Monoclinic CoNi3O6 from first principles

The starting structure is that of MgPt3O6 (Cmmm), with Pt replaced by Ni, and Mg replaced by Co.

Method
VASP relaxed the atoms and the lattice in PBE+U, with PBE PAW potentials (O, Co, Ni_pv), a 520 eV cutoff, Gaussian smearing of 0.05 eV, U = 3.32 eV on Co d, U = 6.2 eV on Ni d and 4×4×8 k-points along the computed cell's own vectors. r2SCAN was run once at that geometry, with no U, from the same starting spins. The spins are collinear and spin–orbit coupling is left out, so no moment has an orbital part. An atom's moment is the part within a sphere round it, so the atoms' moments needn't add up to the cell's. In a test, such moments on V to Ni lay typically 0.2 to 0.4 μB from measured ordered moments. In a test, a search of spin orders like the one below ended with antiparallel spins for three in four known antiferromagnets, and with parallel ones for seven in eight ferromagnets.

Computing times, on virtual CPUs of a shared server
Method | k-points | Work | Runs | Total CPU time
PBE+U (VASP) | 4×4×8 | 1 cell of 10 atoms, relaxed | 26 | 17 h
r2SCAN (VASP) | 4×4×8 | 1 cell of 10 atoms, fixed geometry | 1 | 4 h
A total includes any relaxation, mostly from another method's geometry, and further runs for band edges, spin states, other properties or references, whose cells and meshes can differ.

The relaxed crystal lies within 0.1 Å of the higher symmetry P2/m. In a test of crystals so near a higher symmetry, about one in twenty had stopped over 1 meV per atom short of its minimum. In a metal, r2SCAN tends to overstate moments. The PBE+U formation energy is against the pure elements, each relaxed by the same method but with no U on Co or Ni. It includes the fitted corrections of Wang et al. (2021) that the Materials Project uses: −0.687 eV for each O, −1.638 eV for each Co and −2.541 eV for each Ni. In a test on known compounds, such values lay typically 0.05 eV per atom from measured enthalpies, and over 0.18 in one case of ten. It doesn't show whether the crystal is stable against other compounds.

Results
Property | Method and value
Net spin moment of the 10-atom cell | PBE+U gives 5.00 μB, r2SCAN gives 3.00 μB
Formation energy | PBE+U gives −0.925 eV/atom
Volume | PBE+U gives 10.06 Å³ per atom

In PBE+U the state given has parallel spins, and no gap or one of under 0.1 eV. Its spins started with sizes of 4 μB on Co and 3 μB on Ni. The crystal was first relaxed from a start with parallel spins, and two other patterns of signs were then tried at that geometry. The first state was taken further. The nearest other had antiparallel spins that don't cancel, with a net moment of 2.19 μB for this cell, and lay 59 meV per atom of Co or Ni above it. An order that wasn't tried may lie lower. While the symmetry was kept, the lowest of these states had partly filled d levels and no gap. So it was relaxed again with no symmetry, which lets the d orbitals fill otherwise. That lowered it by 16 meV per atom, and gave the structure and values here. The orders weren't compared again. Any distortions of under 0.02 Å were then averaged out. The crystal started in the space group Cmmm and ended in Pm. That change may belong to this one state at 0 K, and need not be seen in a sample. r2SCAN reached another spin state than PBE+U did.

Structure
The crystal is monoclinic (Pm). Its 10-atom cell in JSON:
{"lattice_angstrom": [[3.5321, -4.7973, 0.0], [3.5028, 4.7756, 0.0], [0.0, 0.0, 2.9869]], "species": ["O", "O", "O", "O", "O", "O", "Co", "Ni", "Ni", "Ni"], "fractional": [[0.6843, 0.9444, 0.9966], [0.3216, 0.0553, 0.9966], [0.9279, 0.6803, 0.9966], [0.0777, 0.3194, 0.9966], [0.6312, 0.3621, 0.4966], [0.3736, 0.6367, 0.4966], [0.5011, 0.4981, 0.9966], [0.0026, 0.4999, 0.4966], [0.0029, 0.9998, 0.9966], [0.5029, 0.9996, 0.4966]]}

Spin moments in μB, in the same order of atoms:
PBE+U: −0.24 −0.23 −0.16 −0.16 −0.21 −0.21 2.14 1.56 1.26 1.36
r2SCAN: −0.06 −0.05 −0.06 −0.06 −0.08 −0.08 2.07 1.01 −0.40 0.70